MoOs2Al (Fm-3m)

MoOs2Al was derived from MoFe2Al (Fm-3m) by replacing Fe by Os.

How was it computed?
The DFT code relaxed the cell in LDA, with the DFT code's soft PAW datasets, plane waves to 420 eV, Gaussian smearing of 0.1 eV. A copy was also relaxed with the machine-learned potential MACE-MPA-0 and r2SCAN+rVV10.

Computing times, on virtual CPUs of a shared Intel Xeon (Granite Rapids) server
Method | k-points | One run
LDA | 12×12×12 | 15 s on 1 CPU
r2SCAN+rVV10 | 12×12×12 | 20 s on 1 CPU
MACE-MPA-0 | n/a | under 1 s on 1 CPU
One run is the wall time to compute the 4-atom cell from scratch, at fixed geometry with those k-points, plus any analysis of its bands, orbitals and charges, which differs between methods.

The density of states is a broadened average over interpolated bands, and can be 20% or more from the value at the Fermi level itself.

Where are the atoms?
The crystal is cubic (Fm-3m). Its primitive cell in POSCAR format:
MoOs2Al
1.0
0 3.03 3.03
3.03 0 3.03
3.03 3.03 0
Al Os Mo
1 2 1
Direct
0.5 0.5 0.5
0.75 0.75 0.75
0.25 0.25 0.25
0 0 0

What does the calculation predict?
Property | Method and value
Formation energy (eV/atom) | LDA gives −0.123, MACE-MPA-0 gives −0.136, r2SCAN+rVV10 gives −0.172
Volume per atom (Å³) | LDA gives 13.91, MACE-MPA-0 gives 14.21, r2SCAN+rVV10 gives 14.20
Bulk modulus (GPa) | LDA gives 311, MACE-MPA-0 gives 364, r2SCAN+rVV10 gives 303
Density of states at E_F (states/eV per atom) | LDA gives 0.58, r2SCAN+rVV10 gives 0.58
Shear modulus (GPa) | LDA gives 124, MACE-MPA-0 gives 90, r2SCAN+rVV10 gives 132
Debye temperature from elasticity (K) | LDA gives 399, MACE-MPA-0 gives 343, r2SCAN+rVV10 gives 411
Highest phonon at Γ (cm⁻¹) | LDA gives 321, MACE-MPA-0 gives 258, r2SCAN+rVV10 gives 325

It has no band gap in LDA, and the states at the Fermi level are mainly Mo d and Os d.

What is known of its stability?
At 0 K, LDA finds no imaginary vibration at the zone centre, though MACE-MPA-0 finds it unstable, with imaginary vibration in a supercell of 32 atoms (down to 41i cm⁻¹).